Pd6AuSb2 (C2/m)

The starting structure is a calculated one from the Alexandria database (agm005750254).

Our DFT code relaxed the cell in r2SCAN, with our DFT code's soft PAW datasets, plane waves to 500 eV, Gaussian smearing of 0.1 eV. That geometry also served for the hybrid HSE06 (our DFT code). A copy was also relaxed with PBEsol (our DFT code) and the machine-learned potential PET-OMat-S.

Computing times, on virtual CPUs of a shared AMD EPYC server
Method | k-points | One run
r2SCAN (our DFT code) | 9×9×4 | 2.1 min on 1 CPU
r2SCAN (VASP) | 9×9×4 | not given
PBEsol (our DFT code) | 9×9×4 | 73 s on 1 CPU
mBEEF (VASP) | 9×9×4 | not given
HSE06 (our DFT code) | 9×9×4 | 67 s on 8 CPUs
PET-OMat-S | n/a | under 1 s on 1 CPU
One run is the wall time to compute the 9-atom cell from scratch, at fixed geometry with those k-points, plus any analysis of its bands, orbitals and charges, which differs between methods.

HSE06 tends to make a metal's bands too wide and its moments too large, so a GGA is often nearer to measurement. The density of states is a broadened average over interpolated bands, and can be 20% or more from the value at the Fermi level itself.

The crystal is monoclinic, C2/m (No. 12), with a = 8.789 Å, b = 4.079 Å, c = 8.537 Å, β = 102.1°. Its sites are Pd 4i (0.012, 0, 0.326), 4i (0.329, 0, 0.107), 4i (0.342, 0, 0.445); Sb 4i (0.693, 0, 0.249); Au 2a (0, 0, 0).

Property | r2SCAN | HSE06 | PBEsol | PET-OMat-S
Formation energy (eV/atom) | −0.325 | n/a | −0.335 | −0.333
Volume per atom (Å³) | 16.63 | n/a | 16.15 | 17.10
Bulk modulus (GPa) | n/a | n/a | 161 | 94
Density of states at E_F (states/eV per atom) | 0.41 | 0.31 | 0.47 | n/a
Shear modulus (GPa) | n/a | n/a | 25 | 19
Debye temperature from elasticity (K) | n/a | n/a | 189 | 166
Highest phonon at Γ (cm⁻¹) | n/a | n/a | 201 | 185

It has no band gap in r2SCAN. It has none in HSE06 either.

At 0 K, PBEsol finds no imaginary vibration at the zone centre, though PET-OMat-S finds a vibration that is very soft or unstable.